Tetragonal Fe3CoIn4 from first principles

This crystal was modelled from Fe3CoAl4 (P4/mmm) by replacing Al by In.

Method
PBEsol: plane-wave DFT (VASP), gave the structure
SevenNet-l3i5: machine-learned potential, relaxed for itself

Computing times, on virtual CPUs of a shared AMD EPYC server
Method | k-points | One run
PBEsol (VASP) | 14×14×4 | not given
SevenNet-l3i5 | n/a | under 1 s on 1 CPU
PBEsol+DMFT (w2dynamics) | 12×12×4 | 21 min on 8 CPUs
One run is the wall time to compute the 8-atom cell from scratch, at fixed geometry with those k-points, plus any analysis of its bands, orbitals and charges, which differs between methods. DMFT's k-points and times are for primitive cells, which can have fewer atoms, and one run covers its bands and all the iterations of its loop.

A machine-learned potential finds that this structure, once disturbed, distorts and gains at least 31 meV per atom. The spins were started parallel, and another order may lie lower.

Structure
The crystal is tetragonal, P4/mmm (No. 123), with a = 3.076 Å, c = 12.841 Å. Its sites are In 2h (1/2, 1/2, 0.1256), 2h (1/2, 1/2, 0.3795); Fe 1a (0, 0, 0), 2g (0, 0, 0.2510); Co 1b (0, 0, 1/2).

Stability
At 0 K, SevenNet-l3i5 finds no imaginary vibration in a supercell of 32 atoms. In PBEsol it is unstable against its elements.

Properties
Property | Method and value
Formation energy (eV/atom) | SevenNet-l3i5 gives 0.260
Volume per atom (Å³) | SevenNet-l3i5 gives 15.86
Bulk modulus (GPa) | SevenNet-l3i5 gives 144

PBEsol in the program GPAW has no result, as it didn't converge within the allowed steps. r2SCAN in the program GPAW has no result, as it relaxes the crystal to another structure. Dynamical mean-field theory (PBEsol+DMFT in w2dynamics; U = 7.3 eV and J = 0.88 eV on Co d; U = 6.6 eV and J = 0.82 eV on Fe d) describes the paramagnet at 600 K. Such results depend on U and J. The paramagnet is a metal whose quasiparticles are damped, so its mass enhancement is rough. It has a mass enhancement of 3.3 and unscreened d moments of up to 1.6 μB.